Magnetic moments of Sm2Pt6Ni2P (Amm2)

The starting structure is that of Ce2Pt8P (Amm2), with Ce replaced by Sm, and the Pt on one of its sites replaced by Ni.

VASP relaxed the atoms and the lattice in PBE, with PBE PAW potentials (P, Ni_pv, Sm_3, Pt), a 520 eV cutoff, Gaussian smearing of 0.1 eV and 7×5×5 k-points along the computed cell's own vectors. The spins are collinear and spin–orbit coupling is left out, so no moment has an orbital part. An atom's moment is the part within a sphere round it, so the atoms' moments needn't add up to the cell's.

Computing times, on virtual CPUs of a shared Intel Xeon server
Method | k-points | Work | Runs | Total CPU time
PBE (VASP) | 7×5×5 | 1 cell of 11 atoms, relaxed | 6 | 9.5 h
A total includes any relaxation, mostly from another method's geometry, and further runs for band edges, spin states, other properties or references, whose cells and meshes can differ.

The 4f electrons of Sm are frozen in the core, as in Sm³⁺, so no computed moment includes theirs. By Hund's rules the free ion has 0.71 μB, from spin and orbit together, and a crystal's field can lower that. The PBE formation energy is against the pure elements, each relaxed by the same method, and has no fitted corrections. In a test on known compounds, such values lay typically 0.05 eV per atom from measured enthalpies, and over 0.18 in one case of ten. It doesn't show whether the crystal is stable against other compounds.

The crystal is orthorhombic, Amm2 (No. 38), with a = 4.064 Å, b = 17.380 Å, c = 5.383 Å. These and the sites are of the conventional cell, and the computed one has 11 atoms.

Element | Site | Position | Spin moment in PBE, without the 4f electrons of Sm (μB)
P | 2a | 0, 0, 0.7758 | 0.00
Ni | 4e | 1/2, 0.2031, 0.0068 | 0.00
Sm | 4e | 1/2, 0.3726, 0.0038 | 0.00
Pt | 4d | 0, 0.1140, 0.0015 | 0.00
Pt | 4d | 0, 0.2486, 0.2598 | 0.00
Pt | 2b | 1/2, 0, 0.0006 | 0.00
Pt | 2a | 0, 0, 0.3663 | 0.00

Net spin moment of the 11-atom cell, without the 4f electrons of Sm: PBE gives 0.00 μB
Formation energy: PBE gives −0.849 eV/atom
Volume: PBE gives 17.28 Å³ per atom

In PBE the state given has no atom with a moment of 0.1 μB or more, and no gap or one of under 0.1 eV. Its spins started with sizes of 1.5 μB on Ni. The crystal was first relaxed from a start with parallel spins, and two other patterns of signs were then tried at that geometry. Both ended with much the same moments as the first. An order that wasn't tried may lie lower. The relaxation kept the symmetry of the atoms and their starting spins. Any distortions of under 0.02 Å were then averaged out.